Relaxed structures: LiBa2CuP2

In LiBa2CuP2, every P atom was replaced by As or Sb. Each began in the structure of LiBa2CuP2, and the atoms and the lattice relaxed within its symmetry.

LiBa2CuP2 (P-6m2), relaxed in HSE06 (VASP):
{"group": "P-6m2", "cell": {"a": 4.349, "c": 8.881}, "sites": [["Ba", "2h", "1/3", "2/3", 0.2502], ["Cu", "1f", "2/3", "1/3", 0.5], ["Li", "1a", 0, 0, 0], ["P", "1b", 0, 0, 0.5], ["P", "1e", "2/3", "1/3", 0]]}

LiBa2CuP2 (P-6m2), relaxed in PBEsol (ABINIT):
{"group": "P-6m2", "cell": {"a": 4.295, "c": 8.864}, "sites": [["Ba", "2h", "1/3", "2/3", 0.2505], ["Cu", "1f", "2/3", "1/3", 0.5], ["Li", "1a", 0, 0, 0], ["P", "1b", 0, 0, 0.5], ["P", "1e", "2/3", "1/3", 0]]}

LiBa2CuP2 (P-6m2), relaxed in N12 (VASP):
{"group": "P-6m2", "cell": {"a": 4.285, "c": 8.765}, "sites": [["Ba", "2h", "1/3", "2/3", 0.2512], ["Cu", "1f", "2/3", "1/3", 0.5], ["Li", "1a", 0, 0, 0], ["P", "1b", 0, 0, 0.5], ["P", "1e", "2/3", "1/3", 0]]}

LiBa2CuAs2 (P-6m2), relaxed in HSE06 (VASP):
{"group": "P-6m2", "cell": {"a": 4.48, "c": 9.007}, "sites": [["As", "1b", 0, 0, 0.5], ["As", "1e", "2/3", "1/3", 0], ["Ba", "2h", "1/3", "2/3", 0.2507], ["Cu", "1f", "2/3", "1/3", 0.5], ["Li", "1a", 0, 0, 0]]}

LiBa2CuAs2 (P-6m2), relaxed in PBEsol (ABINIT):
{"group": "P-6m2", "cell": {"a": 4.424, "c": 8.947}, "sites": [["As", "1b", 0, 0, 0.5], ["As", "1e", "2/3", "1/3", 0], ["Ba", "2h", "1/3", "2/3", 0.2512], ["Cu", "1f", "2/3", "1/3", 0.5], ["Li", "1a", 0, 0, 0]]}

LiBa2CuAs2 (P-6m2), relaxed in N12 (VASP):
{"group": "P-6m2", "cell": {"a": 4.442, "c": 8.865}, "sites": [["As", "1b", 0, 0, 0.5], ["As", "1e", "2/3", "1/3", 0], ["Ba", "2h", "1/3", "2/3", 0.2524], ["Cu", "1f", "2/3", "1/3", 0.5], ["Li", "1a", 0, 0, 0]]}

LiBa2CuSb2 (P-6m2), relaxed in HSE06 (VASP):
{"group": "P-6m2", "cell": {"a": 4.747, "c": 9.349}, "sites": [["Ba", "2h", "1/3", "2/3", 0.2515], ["Cu", "1f", "2/3", "1/3", 0.5], ["Li", "1a", 0, 0, 0], ["Sb", "1b", 0, 0, 0.5], ["Sb", "1e", "2/3", "1/3", 0]]}

LiBa2CuSb2 (P-6m2), relaxed in PBEsol (ABINIT):
{"group": "P-6m2", "cell": {"a": 4.686, "c": 9.252}, "sites": [["Ba", "2h", "1/3", "2/3", 0.2524], ["Cu", "1f", "2/3", "1/3", 0.5], ["Li", "1a", 0, 0, 0], ["Sb", "1b", 0, 0, 0.5], ["Sb", "1e", "2/3", "1/3", 0]]}

LiBa2CuSb2 (P-6m2), relaxed in N12 (VASP):
{"group": "P-6m2", "cell": {"a": 4.717, "c": 9.141}, "sites": [["Ba", "2h", "1/3", "2/3", 0.2533], ["Cu", "1f", "2/3", "1/3", 0.5], ["Li", "1a", 0, 0, 0], ["Sb", "1b", 0, 0, 0.5], ["Sb", "1e", "2/3", "1/3", 0]]}

LiBa2CuAs2 (P-6m2), held on the lattice of LiBa2CuP2, relaxed in HSE06 (VASP):
{"group": "P-6m2", "cell": {"a": 4.349, "c": 8.879}, "sites": [["As", "1b", 0, 0, 0.5], ["As", "1e", "2/3", "1/3", 0], ["Ba", "2h", "1/3", "2/3", 0.2502], ["Cu", "1f", "2/3", "1/3", 0.5], ["Li", "1a", 0, 0, 0]]}

LiBa2CuAs2 (P-6m2), held on the lattice of LiBa2CuP2, relaxed in PBEsol (ABINIT):
{"group": "P-6m2", "cell": {"a": 4.295, "c": 8.864}, "sites": [["As", "1b", 0, 0, 0.5], ["As", "1e", "2/3", "1/3", 0], ["Ba", "2h", "1/3", "2/3", 0.2506], ["Cu", "1f", "2/3", "1/3", 0.5], ["Li", "1a", 0, 0, 0]]}

LiBa2CuAs2 (P-6m2), held on the lattice of LiBa2CuP2, relaxed in r2SCAN (VASP):
{"group": "P-6m2", "cell": {"a": 4.337, "c": 8.959}, "sites": [["As", "1b", 0, 0, 0.5], ["As", "1e", "2/3", "1/3", 0], ["Ba", "2h", "1/3", "2/3", 0.2505], ["Cu", "1f", "2/3", "1/3", 0.5], ["Li", "1a", 0, 0, 0]]}

LiBa2CuAs2 (P-6m2), held on the lattice of LiBa2CuP2, relaxed in N12 (VASP):
{"group": "P-6m2", "cell": {"a": 4.285, "c": 8.764}, "sites": [["As", "1b", 0, 0, 0.5], ["As", "1e", "2/3", "1/3", 0], ["Ba", "2h", "1/3", "2/3", 0.2515], ["Cu", "1f", "2/3", "1/3", 0.5], ["Li", "1a", 0, 0, 0]]}
